Relaxed structures: RuCo2Cu

Biaxial strain was applied to RuCo2Cu in the (100) plane. Positive strain is tensile. Indices refer to the conventional cell of the ordered crystal (Cm). The atoms and the rest of the lattice relaxed, so that the only stress is the imposed one.

RuCo2Cu (Cm), -3% biaxial strain in the (100) plane, spin-polarized, relaxed in PBE (Quantum ESPRESSO) (doubtful):
{"group": "Cm", "cell": {"a": 8.761, "b": 2.472, "c": 4.334, "beta": 100.7}, "sites": [["Co", "2a", 0.2589, 0, 0.7512], ["Co", "2a", 0.495, 0.5, 0.9998], ["Cu", "2a", 0.0029, 0.5, 0.5093], ["Ru", "2a", 0.2433, 0.5, 0.2397]]}

RuCo2Cu (Cm), -1.5% biaxial strain in the (100) plane, spin-polarized, relaxed in PBE (Quantum ESPRESSO) (doubtful):
{"group": "Cm", "cell": {"a": 8.68, "b": 2.511, "c": 4.401, "beta": 100.79}, "sites": [["Co", "2a", 0.2576, 0, 0.7519], ["Co", "2a", 0.4956, 0.5, 0.999], ["Cu", "2a", 0.0027, 0.5, 0.5093], ["Ru", "2a", 0.2441, 0.5, 0.2398]]}

RuCo2Cu (Cm), +1.5% biaxial strain in the (100) plane, spin-polarized, relaxed in PBE (Quantum ESPRESSO) (doubtful):
{"group": "Cm", "cell": {"a": 8.53, "b": 2.587, "c": 4.535, "beta": 101.08}, "sites": [["Co", "2a", 0.0038, 0, 0.0028], ["Co", "2a", 0.2437, 0.5, 0.2462], ["Cu", "2a", 0.4974, 0, 0.49], ["Ru", "2a", 0.2551, 0, 0.7611]]}

RuCo2Cu (Cm), +3% biaxial strain in the (100) plane, spin-polarized, relaxed in PBE (Quantum ESPRESSO) (doubtful):
{"group": "Cm", "cell": {"a": 8.451, "b": 2.625, "c": 4.602, "beta": 101.24}, "sites": [["Co", "2a", 0.0037, 0, 0.0041], ["Co", "2a", 0.2441, 0.5, 0.2448], ["Cu", "2a", 0.4974, 0, 0.4894], ["Ru", "2a", 0.2548, 0, 0.7617]]}

RuCo2Cu (Cm), +3% biaxial strain in the (100) plane, other dimensions held, spin-polarized, relaxed in PBE (Quantum ESPRESSO) (doubtful):
{"group": "Cm", "cell": {"a": 8.615, "b": 2.625, "c": 4.602, "beta": 101.25}, "sites": [["Co", "2a", 0.0037, 0, 0.0026], ["Co", "2a", 0.2431, 0.5, 0.2444], ["Cu", "2a", 0.4977, 0, 0.4908], ["Ru", "2a", 0.2555, 0, 0.7622]]}
